Relaxed structures: Ti4CdSnC2

Biaxial strain was applied to Ti4CdSnC2 in the (0001) plane. Positive strain is tensile. The atoms and the rest of the lattice relaxed, so that the only stress is the imposed one.

Ti4CdSnC2 (P-6m2), relaxed in LDA (GPAW):
{"group": "P-6m2", "cell": {"a": 3.077, "c": 13.773}, "sites": [["C", "2i", "2/3", "1/3", 0.2523], ["Cd", "1a", 0, 0, 0], ["Sn", "1d", "1/3", "2/3", 0.5], ["Ti", "2g", 0, 0, 0.3335], ["Ti", "2h", "1/3", "2/3", 0.1728]]}

Ti4CdSnC2 (P-6m2), -1.2% biaxial strain in the (0001) plane, relaxed in LDA (GPAW):
{"group": "P-6m2", "cell": {"a": 3.041, "c": 13.86}, "sites": [["C", "2i", "2/3", "1/3", 0.2524], ["Cd", "1a", 0, 0, 0], ["Sn", "1d", "1/3", "2/3", 0.5], ["Ti", "2g", 0, 0, 0.3337], ["Ti", "2h", "1/3", "2/3", 0.1725]]}

Ti4CdSnC2 (P-6m2), +1.2% biaxial strain in the (0001) plane, relaxed in LDA (GPAW):
{"group": "P-6m2", "cell": {"a": 3.114, "c": 13.687}, "sites": [["C", "2i", "2/3", "1/3", 0.2523], ["Cd", "1a", 0, 0, 0], ["Sn", "1d", "1/3", "2/3", 0.5], ["Ti", "2g", 0, 0, 0.3332], ["Ti", "2h", "1/3", "2/3", 0.1731]]}

Ti4CdSnC2 (P-6m2), +2.4% biaxial strain in the (0001) plane, relaxed in LDA (GPAW):
{"group": "P-6m2", "cell": {"a": 3.151, "c": 13.604}, "sites": [["C", "2i", "2/3", "1/3", 0.2522], ["Cd", "1a", 0, 0, 0], ["Sn", "1d", "1/3", "2/3", 0.5], ["Ti", "2g", 0, 0, 0.3329], ["Ti", "2h", "1/3", "2/3", 0.1733]]}

Ti4CdSnC2 (P-6m2), +2.4% biaxial strain in the (0001) plane, other dimensions held, relaxed in LDA (GPAW):
{"group": "P-6m2", "cell": {"a": 3.151, "c": 13.772}, "sites": [["C", "2i", "2/3", "1/3", 0.2527], ["Cd", "1a", 0, 0, 0], ["Sn", "1d", "1/3", "2/3", 0.5], ["Ti", "2g", 0, 0, 0.3327], ["Ti", "2h", "1/3", "2/3", 0.1744]]}
